Crystal record: Ru2CSi (P21)

This crystal was built from Ru2GeSi (P21; itself made from RuSi by substitution) by replacing Ge by C.

How was it computed?
PBEsol: plane-wave DFT (VASP), gave the structure
MACE-MPA-0: machine-learned potential, relaxed for itself

Computing times, on virtual CPUs of a shared server
Method | k-points | One run
PBEsol (VASP) | 8×8×8 | 3 min on 2 CPUs
MACE-MPA-0 | n/a | under 1 s on 1 CPU
One run is the wall time to compute the 8-atom cell from scratch, at fixed geometry with those k-points, plus any analysis of its bands, orbitals and charges, which differs between methods.

The density of states is a broadened average over interpolated bands, and can be 20% or more from the value at the Fermi level itself. The formation energy's elemental references include diamond-cubic C.

What does the calculation predict?
Formation energy (eV/atom): PBEsol gives 0.094, MACE-MPA-0 gives 0.097
Volume per atom (Å³): PBEsol gives 11.86, MACE-MPA-0 gives 12.34
Bulk modulus (GPa): MACE-MPA-0 gives 150
Density of states at E_F (states/eV per atom): PBEsol gives 0.33

It has no band gap in PBEsol, and the states at the Fermi level are mainly Ru d.

What is known of its stability?
At 0 K, MACE-MPA-0 finds no imaginary vibration in a supercell of 64 atoms. In PBEsol it is unstable against its elements.

Where are the atoms?
The crystal is monoclinic (P21). Its primitive cell in fractional coordinates:
a, b, c = 4.698, 4.597, 4.445 Å; α, β, γ = 90°, 98.61°, 90°
Si 0.9322 0.3518 0.3211
Si 0.0678 0.8518 0.6789
C 0.4438 0.6829 0.1788
C 0.5562 0.1829 0.8212
Ru 0.6257 0.5723 0.6041
Ru 0.3743 0.0723 0.3959
Ru 0.1904 0.393 0.8958
Ru 0.8096 0.893 0.1042